Relaxed structures: FeIr2Ni8

Films of FeIr2Ni8 were cut with (001) or (100) faces. Each has the bulk's composition, and bare surfaces. Indices refer to the conventional cell of the ordered crystal (C2/m). The in-plane lattice was held at the bulk's, and all atoms relaxed.

FeIr2Ni8 (C2/m), spin-polarized, relaxed in r2SCAN:
{"group": "C2/m", "cell": {"a": 12.902, "b": 3.574, "c": 5.669, "beta": 105.49}, "sites": [["Fe", "2a", 0, 0, 0], ["Ir", "4i", 0.2237, 0.5, 0.6401], ["Ni", "4i", 0.0451, 0.5, 0.729], ["Ni", "4i", 0.0869, 0, 0.4473], ["Ni", "4i", 0.1318, 0.5, 0.1783], ["Ni", "4i", 0.1796, 0, 0.9162]]}

The (001) surface of FeIr2Ni8 (C2/m), 10.9 Å film, spin-polarized, relaxed in r2SCAN:
22
Lattice="3.5736 0 0 -1.7868 6.4509 0 0 0 23.3007" pbc="T T F"
Ni 1.787 4.34 6.631
Ir 1.787 1.836 7.033
Ni 0 5.807 7.468
Ni 0 3.339 7.849
Ni 0 0.829 8.408
Fe 1.787 4.857 8.938
Ni 1.787 2.41 9.382
Ni 0 6.278 9.902
Ni 0 3.853 10.403
Ir 0 1.41 10.888
Ni 1.787 5.288 11.371
Ni 1.787 2.885 11.93
Ir 1.787 0.312 12.413
Ni 0 4.32 12.898
Ni 0 1.895 13.399
Ni 1.787 5.763 13.919
Fe 1.787 3.315 14.362
Ni 1.787 0.893 14.893
Ni 0 4.834 15.451
Ni 0 2.366 15.833
Ir 1.787 6.337 16.268
Ni 1.787 3.833 16.67

The (001) surface of FeIr2Ni8 (C2/m), 10.9 Å film, spin-polarized, relaxed in PBEsol:
22
Lattice="3.5576 0 0 -1.7788 6.3813 0 0 0 23.3007" pbc="T T F"
Ni 1.779 4.323 6.666
Ir 1.779 1.853 7.056
Ni 0 5.773 7.472
Ni 0 3.335 7.912
Ni 0 0.853 8.418
Fe 1.779 4.826 8.942
Ni 1.779 2.409 9.411
Ni 0 6.244 9.893
Ni 0 3.837 10.406
Ir 0 1.397 10.894
Ni 1.779 5.236 11.374
Ni 1.779 2.848 11.927
Ir 1.779 0.307 12.407
Ni 0 4.247 12.895
Ni 0 1.84 13.408
Ni 1.779 5.675 13.889
Fe 1.779 3.258 14.359
Ni 1.779 0.851 14.882
Ni 0 4.75 15.389
Ni 0 2.312 15.828
Ir 1.779 6.232 16.245
Ni 1.779 3.761 16.634

The (100) surface of FeIr2Ni8 (C2/m), 12.3 Å film, spin-polarized, relaxed in r2SCAN:
22
Lattice="3.5736 0 0 0 5.6696 0 0 0 24.6339" pbc="T T F"
Ir 0 4.639 6.548
Ni 1.787 0.609 7.084
Ni 0 2.359 7.529
Ni 1.787 4.003 8.113
Ni 0 0.129 8.675
Fe 1.787 1.816 9.179
Ni 0 3.477 9.759
Ni 1.787 5.223 10.298
Ni 0 1.242 10.854
Ni 1.787 2.885 11.437
Ir 0 4.595 11.99
Ir 1.787 0.704 12.643
Ni 0 2.414 13.197
Ni 1.787 4.057 13.78
Ni 0 0.076 14.336
Ni 1.787 1.822 14.875
Fe 0 3.483 15.455
Ni 1.787 5.17 15.959
Ni 0 1.295 16.521
Ni 1.787 2.94 17.105
Ni 0 4.69 17.549
Ir 1.787 0.66 18.086

The (100) surface of FeIr2Ni8 (C2/m), 12.3 Å film, spin-polarized, relaxed in PBEsol:
22
Lattice="3.5576 0 0 0 5.6516 0 0 0 24.6339" pbc="T T F"
Ir 0 4.603 6.623
Ni 1.779 0.574 7.155
Ni 0 2.312 7.585
Ni 1.779 3.954 8.154
Ni 0 0.112 8.739
Fe 1.779 1.79 9.222
Ni 0 3.446 9.787
Ni 1.779 5.192 10.325
Ni 0 1.235 10.882
Ni 1.779 2.879 11.451
Ir 0 4.584 11.997
Ir 1.779 0.697 12.637
Ni 0 2.403 13.183
Ni 1.779 4.047 13.752
Ni 0 0.09 14.309
Ni 1.779 1.836 14.847
Fe 0 3.492 15.412
Ni 1.779 5.169 15.895
Ni 0 1.328 16.48
Ni 1.779 2.97 17.049
Ni 0 4.708 17.479
Ir 1.779 0.678 18.011
